Relaxed structures: CuBr

Films of CuBr with (110) faces were cut to different thicknesses. Each has the bulk's composition, and bare surfaces. The in-plane lattice was held at the bulk's, and all atoms relaxed.

The (110) surface of CuBr (F-43m), 4.0 Å film, relaxed in r2SCAN (VASP):
4
Lattice="5.6557 0 0 0 3.9992 0 0 0 15.0236" pbc="T T F"
Br 4.03 0 6.349
Cu 3.039 2 7.201
Cu 0.211 0 7.823
Br 1.203 2 8.674

The (110) surface of CuBr (F-43m), 4.0 Å film, relaxed in PBE (Quantum ESPRESSO):
4
Lattice="5.7234 0 0 0 4.047 0 0 0 15.0236" pbc="T T F"
Br 4.08 0 6.35
Cu 3.075 2.024 7.188
Cu 0.213 0 7.835
Br 1.218 2.024 8.674

The (110) surface of CuBr (F-43m), 4.0 Å film, relaxed in LDA (SIESTA):
4
Lattice="5.5459 0 0 0 3.9215 0 0 0 15.0236" pbc="T T F"
Br 3.942 0 6.33
Cu 2.991 1.961 7.245
Cu 0.218 0 7.779
Br 1.169 1.961 8.693

The (110) surface of CuBr (F-43m), 6.1 Å film, relaxed in r2SCAN (VASP):
6
Lattice="5.6557 0 0 0 3.9992 0 0 0 17.0473" pbc="T T F"
Br 4.26 0 6.239
Cu 3.33 2 7.276
Cu 4.752 0 8.524
Br 1.276 2 8.524
Cu 3.33 2 9.771
Br 4.26 0 10.808

The (110) surface of CuBr (F-43m), 6.1 Å film, relaxed in LDA (SIESTA):
6
Lattice="5.5459 0 0 0 3.9215 0 0 0 17.0473" pbc="T T F"
Br 4.14 0 6.277
Cu 3.252 1.961 7.308
Cu 4.862 0 8.524
Br 1.151 1.961 8.524
Cu 3.252 1.961 9.739
Br 4.14 0 10.77

The (110) surface of CuBr (F-43m), 8.1 Å film, relaxed in r2SCAN (VASP):
8
Lattice="5.6557 0 0 0 3.9992 0 0 0 19.0709" pbc="T T F"
Br 4.21 0 6.296
Cu 3.442 2 7.373
Cu 5.197 0 8.447
Br 1.291 2 8.492
Br 4.119 0 10.579
Cu 2.369 2 10.624
Cu 0.614 0 11.698
Br 1.382 2 12.775

The (110) surface of CuBr (F-43m), 8.1 Å film, relaxed in LDA (SIESTA) (doubtful: this method may have relaxed the cell to another structure than the given one):
8
Lattice="5.5459 0 0 0 3.9215 0 0 0 19.0709" pbc="T T F"
Br 3.938 0 6.683
Cu 3.581 1.961 8.002
Br 1.116 1.961 8.343
Cu 5.231 0 8.756
Cu 2.458 1.961 10.315
Br 3.889 0 10.728
Cu 0.808 0 11.069
Br 1.165 1.961 12.388

The (110) surface of CuBr (F-43m), 10.1 Å film, relaxed in r2SCAN (VASP):
10
Lattice="5.6557 0 0 0 3.9992 0 0 0 21.0945" pbc="T T F"
Br 4.148 0 6.358
Cu 3.442 2 7.474
Cu 5.343 0 8.398
Br 1.28 2 8.566
Br 4.173 0 10.547
Cu 2.747 2 10.547
Br 1.28 2 12.528
Cu 5.343 0 12.696
Cu 3.442 2 13.62
Br 4.148 0 14.737

The (110) surface of CuBr (F-43m), 10.1 Å film, relaxed in LDA (SIESTA):
10
Lattice="5.5459 0 0 0 3.9215 0 0 0 21.0945" pbc="T T F"
Br 3.922 0 6.546
Cu 3.538 1.961 7.874
Cu 5.298 0 8.463
Br 1.208 1.961 8.607
Br 4.055 0 10.547
Cu 2.672 1.961 10.547
Br 1.208 1.961 12.487
Cu 5.298 0 12.631
Cu 3.538 1.961 13.22
Br 3.922 0 14.548
